Relaxed structures: Ga4Al4N7As

A uniaxial stress strained Ga4Al4N7As along [100]. Positive strain is tensile. Indices refer to the conventional cell of the ordered crystal (Pm). The atoms and the rest of the lattice relaxed, so that the only stress is the imposed one.

Ga4Al4N7As (Pm), -1.6% uniaxial strain along [100], relaxed in PBE (VASP):
{"group": "Pm", "cell": {"a": 5.598, "b": 3.266, "c": 10.999, "beta": 100.12}, "sites": [["Al", "1a", 0.2503, 0, 0.7524], ["Al", "1a", 0.5552, 0, 0.5285], ["Al", "1a", 0.7479, 0, 0.2494], ["Al", "1b", 0.2378, 0.5, 0.2145], ["As", "1b", 0.3094, 0.5, 0.4289], ["Ga", "1a", 0.9961, 0, 0.994], ["Ga", "1b", 0.5011, 0.5, 0.9972], ["Ga", "1b", 0.7537, 0.5, 0.7595], ["Ga", "1b", 0.9675, 0.5, 0.5116], ["N", "1a", 0.053, 0, 0.1764], ["N", "1a", 0.3113, 0, 0.9317], ["N", "1a", 0.5652, 0, 0.7003], ["N", "1a", 0.8034, 0, 0.4358], ["N", "1b", 0.068, 0.5, 0.6981], ["N", "1b", 0.5676, 0.5, 0.1836], ["N", "1b", 0.8127, 0.5, 0.9382]]}

Ga4Al4N7As (Pm), -0.8% uniaxial strain along [100], relaxed in PBE (VASP):
{"group": "Pm", "cell": {"a": 5.644, "b": 3.255, "c": 10.984, "beta": 99.91}, "sites": [["Al", "1a", 0.2505, 0, 0.7524], ["Al", "1a", 0.556, 0, 0.5285], ["Al", "1a", 0.7476, 0, 0.249], ["Al", "1b", 0.2383, 0.5, 0.2145], ["As", "1b", 0.3089, 0.5, 0.4292], ["Ga", "1a", 0.9963, 0, 0.994], ["Ga", "1b", 0.5012, 0.5, 0.9969], ["Ga", "1b", 0.754, 0.5, 0.7594], ["Ga", "1b", 0.9678, 0.5, 0.5116], ["N", "1a", 0.053, 0, 0.1766], ["N", "1a", 0.311, 0, 0.9318], ["N", "1a", 0.565, 0, 0.7004], ["N", "1a", 0.8033, 0, 0.4358], ["N", "1b", 0.0676, 0.5, 0.6982], ["N", "1b", 0.567, 0.5, 0.1836], ["N", "1b", 0.8124, 0.5, 0.9383]]}

Ga4Al4N7As (Pm), +0.8% uniaxial strain along [100], relaxed in PBE (VASP):
{"group": "Pm", "cell": {"a": 5.735, "b": 3.237, "c": 10.948, "beta": 99.57}, "sites": [["Al", "1a", 0.2506, 0, 0.7522], ["Al", "1a", 0.5569, 0, 0.528], ["Al", "1a", 0.7471, 0, 0.2485], ["Al", "1b", 0.2393, 0.5, 0.2147], ["As", "1b", 0.3083, 0.5, 0.4301], ["Ga", "1a", 0.9966, 0, 0.9939], ["Ga", "1b", 0.5017, 0.5, 0.9964], ["Ga", "1b", 0.7544, 0.5, 0.7592], ["Ga", "1b", 0.9685, 0.5, 0.5115], ["N", "1a", 0.0533, 0, 0.177], ["N", "1a", 0.3106, 0, 0.9319], ["N", "1a", 0.5646, 0, 0.7004], ["N", "1a", 0.8031, 0, 0.4358], ["N", "1b", 0.067, 0.5, 0.6983], ["N", "1b", 0.5663, 0.5, 0.1836], ["N", "1b", 0.8118, 0.5, 0.9385]]}

Ga4Al4N7As (Pm), +1.6% uniaxial strain along [100], relaxed in PBE (VASP):
{"group": "Pm", "cell": {"a": 5.78, "b": 3.229, "c": 10.929, "beta": 99.44}, "sites": [["Al", "1a", 0.2506, 0, 0.752], ["Al", "1a", 0.5572, 0, 0.5276], ["Al", "1a", 0.7467, 0, 0.2482], ["Al", "1b", 0.2397, 0.5, 0.2148], ["As", "1b", 0.308, 0.5, 0.4305], ["Ga", "1a", 0.9967, 0, 0.9939], ["Ga", "1b", 0.5019, 0.5, 0.9962], ["Ga", "1b", 0.7545, 0.5, 0.7591], ["Ga", "1b", 0.9689, 0.5, 0.5115], ["N", "1a", 0.0534, 0, 0.1771], ["N", "1a", 0.3105, 0, 0.932], ["N", "1a", 0.5645, 0, 0.7004], ["N", "1a", 0.803, 0, 0.4359], ["N", "1b", 0.0666, 0.5, 0.6984], ["N", "1b", 0.566, 0.5, 0.1837], ["N", "1b", 0.8115, 0.5, 0.9387]]}

Ga4Al4N7As (Pm), +1.6% uniaxial strain along [100], other dimensions held, relaxed in PBE (VASP):
{"group": "Pm", "cell": {"a": 5.78, "b": 3.245, "c": 10.971, "beta": 99.88}, "sites": [["Al", "1a", 0.2506, 0, 0.7521], ["Al", "1a", 0.5568, 0, 0.5276], ["Al", "1a", 0.7472, 0, 0.2483], ["Al", "1b", 0.24, 0.5, 0.2148], ["As", "1b", 0.3071, 0.5, 0.4305], ["Ga", "1a", 0.997, 0, 0.9938], ["Ga", "1b", 0.5022, 0.5, 0.9963], ["Ga", "1b", 0.7544, 0.5, 0.759], ["Ga", "1b", 0.9685, 0.5, 0.5115], ["N", "1a", 0.054, 0, 0.1769], ["N", "1a", 0.3108, 0, 0.932], ["N", "1a", 0.5644, 0, 0.7002], ["N", "1a", 0.8023, 0, 0.4362], ["N", "1b", 0.0665, 0.5, 0.6984], ["N", "1b", 0.5664, 0.5, 0.1838], ["N", "1b", 0.8118, 0.5, 0.9386]]}
